Relaxed structures: WMoO4

In WMoO4, one W atom in 4 was replaced by Sc, Nb or Bi. All runs used one cell of 24 atoms, in which the atoms and the lattice relaxed.

Sc substituting for W in WMoO4 (P-6m2), 1 in 4, spin-polarized, relaxed in PBE+D3(BJ) (VASP):
{"group": "P-6m2", "cell": {"a": 5.727, "c": 9.864}, "sites": [["Mo", "1c", "1/3", "2/3", 0], ["Mo", "3j", 0.3334, 0.1667, 0], ["O", "2g", 0, 0, 0.1228], ["O", "2h", "1/3", "2/3", 0.3782], ["O", "6n", 0.0002, 0.5001, 0.1226], ["O", "6n", 0.3494, 0.1747, 0.3779], ["Sc", "1b", 0, 0, 0.5], ["W", "3k", 0.5038, 0.0077, 0.5]]}

Bi substituting for W in WMoO4 (P-6m2), 1 in 4, spin-polarized, relaxed in PBE+D3(BJ) (VASP):
{"group": "P-6m2", "cell": {"a": 5.817, "c": 9.889}, "sites": [["Bi", "1b", 0, 0, 0.5], ["Mo", "1c", "1/3", "2/3", 0], ["Mo", "3j", 0.3336, 0.1668, 0], ["O", "2g", 0, 0, 0.1218], ["O", "2h", "1/3", "2/3", 0.3798], ["O", "6n", 0.0004, 0.5002, 0.1212], ["O", "6n", 0.3777, 0.1889, 0.3709], ["W", "3k", 0.5049, 0.0098, 0.5]]}
